Relaxed structures: Ba3SrNb2O9

In Ba3SrNb2O9, one Ba atom in 9 (12-fold site) was replaced by Na, Sc or Lu. All runs used one cell of 45 atoms, in which the atoms and the lattice relaxed.

Ba3SrNb2O9 (P-3m1), relaxed in HSEsol:
{"group": "P-3m1", "cell": {"a": 5.879, "c": 7.613}, "sites": [["Ba", "1a", 0, 0, 0], ["Ba", "2d", "1/3", "2/3", 0.292], ["Nb", "2d", "1/3", "2/3", 0.8324], ["O", "3e", 0, 0.5, 0], ["O", "6i", 0.1762, 0.3524, 0.7045], ["Sr", "1b", 0, 0, 0.5]]}

Na substituting for Ba (12-fold site) in Ba3SrNb2O9 (P-3m1), 1 in 9, spin-polarized, relaxed in r2SCAN (doubtful: the cell's symmetry or starting geometry may have kept it from a lower structure):
{"group": "R-3", "cell": {"a": 10.352, "c": 22.531}, "sites": [["Ba", "6c", 0, 0, 0.3336], ["Ba", "18f", 0.0027, 0.3302, 0.2303], ["Na", "3a", 0, 0, 0], ["Nb", "18f", 0.0013, 0.3291, 0.0558], ["O", "9e", 0, 0.5, 0], ["O", "18f", 0.0037, 0.4976, 0.6671], ["O", "18f", 0.0118, 0.8252, 0.5655], ["O", "18f", 0.0181, 0.8359, 0.2379], ["O", "18f", 0.0248, 0.8253, 0.8927], ["Sr", "3b", 0, 0, 0.5], ["Sr", "6c", 0, 0, 0.1672]]}

Na substituting for Ba (12-fold site) in Ba3SrNb2O9 (P-3m1), 1 in 9, spin-polarized, relaxed in PBEsol (doubtful: the cell's symmetry or starting geometry may have kept it from a lower structure):
{"group": "R-3", "cell": {"a": 10.275, "c": 22.415}, "sites": [["Ba", "6c", 0, 0, 0.3339], ["Ba", "18f", 0.0022, 0.3398, 0.8977], ["Na", "3a", 0, 0, 0], ["Nb", "18f", 0.0001, 0.3284, 0.0558], ["O", "9e", 0, 0.5, 0], ["O", "18f", 0.0052, 0.4985, 0.667], ["O", "18f", 0.0171, 0.8285, 0.5657], ["O", "18f", 0.0241, 0.8409, 0.2387], ["O", "18f", 0.032, 0.8274, 0.8912], ["Sr", "3b", 0, 0, 0.5], ["Sr", "6c", 0, 0, 0.1672]]}

Na substituting for Ba (12-fold site) in Ba3SrNb2O9 (P-3m1), 1 in 9, spin-polarized, relaxed in r2SCAN+D3(BJ)-ATM (doubtful: the cell's symmetry or starting geometry may have kept it from a lower structure):
{"group": "R-3", "cell": {"a": 10.33, "c": 22.418}, "sites": [["Ba", "6c", 0, 0, 0.3337], ["Ba", "18f", 0.0023, 0.3389, 0.8958], ["Na", "3a", 0, 0, 0], ["Nb", "18f", 0.0008, 0.3287, 0.0555], ["O", "9e", 0, 0.5, 0], ["O", "18f", 0.0041, 0.498, 0.667], ["O", "18f", 0.0133, 0.8257, 0.5653], ["O", "18f", 0.0196, 0.8366, 0.2377], ["O", "18f", 0.026, 0.8254, 0.8922], ["Sr", "3b", 0, 0, 0.5], ["Sr", "6c", 0, 0, 0.1671]]}

Na substituting for Ba (12-fold site) in Ba3SrNb2O9 (P-3m1), 1 in 9, spin-polarized, relaxed in HSE06 (doubtful: the cell's symmetry or starting geometry may have kept it from a lower structure):
{"group": "R-3", "cell": {"a": 10.313, "c": 22.665}, "sites": [["Ba", "6c", 0, 0, 0.3333], ["Ba", "18f", 0.0024, 0.3297, 0.2336], ["Na", "3a", 0, 0, 0], ["Nb", "18f", 0.0021, 0.3289, 0.0563], ["O", "9e", 0, 0.5, 0], ["O", "18f", 0.0039, 0.4965, 0.6674], ["O", "18f", 0.011, 0.8246, 0.5661], ["O", "18f", 0.0165, 0.8356, 0.2393], ["O", "18f", 0.0241, 0.8262, 0.894], ["Sr", "3b", 0, 0, 0.5], ["Sr", "6c", 0, 0, 0.1677]]}

Na substituting for Ba (12-fold site) in Ba3SrNb2O9 (P-3m1), 1 in 9, spin-polarized, relaxed in HSEsol (doubtful: the cell's symmetry or starting geometry may have kept it from a lower structure):
{"group": "R-3", "cell": {"a": 10.233, "c": 22.293}, "sites": [["Ba", "6c", 0, 0, 0.334], ["Ba", "18f", 0.0023, 0.3396, 0.897], ["Na", "3a", 0, 0, 0], ["Nb", "18f", 0.0003, 0.3284, 0.0556], ["O", "9e", 0, 0.5, 0], ["O", "18f", 0.0042, 0.4982, 0.6673], ["O", "18f", 0.013, 0.8254, 0.5656], ["O", "18f", 0.0209, 0.8386, 0.2389], ["O", "18f", 0.0286, 0.8261, 0.8921], ["Sr", "3b", 0, 0, 0.5], ["Sr", "6c", 0, 0, 0.1673]]}

Sc substituting for Ba (12-fold site) in Ba3SrNb2O9 (P-3m1), 1 in 9, spin-polarized, relaxed in r2SCAN (doubtful: the cell's symmetry or starting geometry may have kept it from a lower structure):
{"group": "R-3", "cell": {"a": 10.361, "c": 21.89}, "sites": [["Ba", "6c", 0, 0, 0.3323], ["Ba", "18f", 0.0034, 0.3289, 0.5607], ["Nb", "18f", 0.0008, 0.6632, 0.6138], ["O", "9e", 0, 0.5, 0], ["O", "18f", 0.0121, 0.1568, 0.0717], ["O", "18f", 0.0149, 0.2024, 0.7815], ["O", "18f", 0.0168, 0.8165, 0.559], ["O", "18f", 0.0368, 0.5223, 0.3373], ["Sc", "3a", 0, 0, 0], ["Sr", "3b", 0, 0, 0.5], ["Sr", "6c", 0, 0, 0.1583]]}

Sc substituting for Ba (12-fold site) in Ba3SrNb2O9 (P-3m1), 1 in 9, spin-polarized, relaxed in PBEsol (doubtful: the cell's symmetry or starting geometry may have kept it from a lower structure):
{"group": "R-3", "cell": {"a": 10.282, "c": 21.786}, "sites": [["Ba", "6c", 0, 0, 0.3359], ["Ba", "18f", 0.0032, 0.3281, 0.5608], ["Nb", "18f", 0.0004, 0.6627, 0.6137], ["O", "9e", 0, 0.5, 0], ["O", "18f", 0.0126, 0.2044, 0.7837], ["O", "18f", 0.0201, 0.8219, 0.5606], ["O", "18f", 0.0206, 0.1605, 0.0715], ["O", "18f", 0.0371, 0.5253, 0.3401], ["Sc", "3a", 0, 0, 0], ["Sr", "3b", 0, 0, 0.5], ["Sr", "6c", 0, 0, 0.1582]]}

Sc substituting for Ba (12-fold site) in Ba3SrNb2O9 (P-3m1), 1 in 9, spin-polarized, relaxed in r2SCAN+D3(BJ)-ATM (doubtful: the cell's symmetry or starting geometry may have kept it from a lower structure):
{"group": "R-3", "cell": {"a": 10.338, "c": 21.831}, "sites": [["Ba", "6c", 0, 0, 0.3327], ["Ba", "18f", 0.0027, 0.3285, 0.5603], ["Nb", "18f", 0.0009, 0.6633, 0.6138], ["O", "9e", 0, 0.5, 0], ["O", "18f", 0.0135, 0.1573, 0.0718], ["O", "18f", 0.0144, 0.2024, 0.7818], ["O", "18f", 0.0173, 0.8172, 0.5591], ["O", "18f", 0.0368, 0.523, 0.3378], ["Sc", "3a", 0, 0, 0], ["Sr", "3b", 0, 0, 0.5], ["Sr", "6c", 0, 0, 0.1583]]}

Lu substituting for Ba (12-fold site) in Ba3SrNb2O9 (P-3m1), 1 in 9, spin-polarized, relaxed in r2SCAN (doubtful: the cell's symmetry or starting geometry may have kept it from a lower structure):
{"group": "R-3", "cell": {"a": 10.338, "c": 22.159}, "sites": [["Ba", "6c", 0, 0, 0.3352], ["Ba", "18f", 0.0031, 0.3292, 0.5614], ["Lu", "3a", 0, 0, 0], ["Nb", "18f", 0.0008, 0.6641, 0.6131], ["O", "9e", 0, 0.5, 0], ["O", "18f", 0.0112, 0.2016, 0.7808], ["O", "18f", 0.0152, 0.8224, 0.5626], ["O", "18f", 0.0192, 0.1635, 0.0773], ["O", "18f", 0.0276, 0.5192, 0.3391], ["Sr", "3b", 0, 0, 0.5], ["Sr", "6c", 0, 0, 0.1607]]}

Lu substituting for Ba (12-fold site) in Ba3SrNb2O9 (P-3m1), 1 in 9, spin-polarized, relaxed in PBEsol (doubtful: the cell's symmetry or starting geometry may have kept it from a lower structure):
{"group": "R-3", "cell": {"a": 10.259, "c": 22.058}, "sites": [["Ba", "6c", 0, 0, 0.3373], ["Ba", "18f", 0.0027, 0.3281, 0.5615], ["Lu", "3a", 0, 0, 0], ["Nb", "18f", 0.0007, 0.6638, 0.613], ["O", "9e", 0, 0.5, 0], ["O", "18f", 0.0094, 0.2036, 0.7828], ["O", "18f", 0.0184, 0.8273, 0.564], ["O", "18f", 0.0271, 0.1666, 0.077], ["O", "18f", 0.0277, 0.5218, 0.3414], ["Sr", "3b", 0, 0, 0.5], ["Sr", "6c", 0, 0, 0.1604]]}

Lu substituting for Ba (12-fold site) in Ba3SrNb2O9 (P-3m1), 1 in 9, spin-polarized, relaxed in r2SCAN+D3(BJ)-ATM (doubtful: the cell's symmetry or starting geometry may have kept it from a lower structure):
{"group": "R-3", "cell": {"a": 10.314, "c": 22.093}, "sites": [["Ba", "6c", 0, 0, 0.3353], ["Ba", "18f", 0.0025, 0.3288, 0.5609], ["Lu", "3a", 0, 0, 0], ["Nb", "18f", 0.001, 0.6641, 0.6132], ["O", "9e", 0, 0.5, 0], ["O", "18f", 0.0111, 0.2017, 0.7811], ["O", "18f", 0.0154, 0.8227, 0.5626], ["O", "18f", 0.0204, 0.1639, 0.0773], ["O", "18f", 0.0276, 0.5198, 0.3394], ["Sr", "3b", 0, 0, 0.5], ["Sr", "6c", 0, 0, 0.1607]]}
